Relaxed structures: AlBN2

Hydrostatic pressure was applied to AlBN2. The atoms and the lattice relaxed at each pressure.

AlBN2 (P-6m2), at 1.5 GPa, relaxed in PBE+D3(BJ) (VASP):
{"group": "P-6m2", "cell": {"a": 2.863, "c": 6.512}, "sites": [["Al", "1a", 0, 0, 0], ["B", "1b", 0, 0, 0.5], ["N", "1d", "1/3", "2/3", 0.5], ["N", "1e", "2/3", "1/3", 0]]}

AlBN2 (P-6m2), at 3 GPa, relaxed in PBE+D3(BJ) (VASP):
{"group": "P-6m2", "cell": {"a": 2.857, "c": 6.304}, "sites": [["Al", "1a", 0, 0, 0], ["B", "1b", 0, 0, 0.5], ["N", "1d", "1/3", "2/3", 0.5], ["N", "1e", "2/3", "1/3", 0]]}

AlBN2 (P-6m2), at 4.5 GPa, relaxed in PBE+D3(BJ) (VASP):
{"group": "P-6m2", "cell": {"a": 2.853, "c": 6.149}, "sites": [["Al", "1a", 0, 0, 0], ["B", "1b", 0, 0, 0.5], ["N", "1d", "1/3", "2/3", 0.5], ["N", "1e", "2/3", "1/3", 0]]}
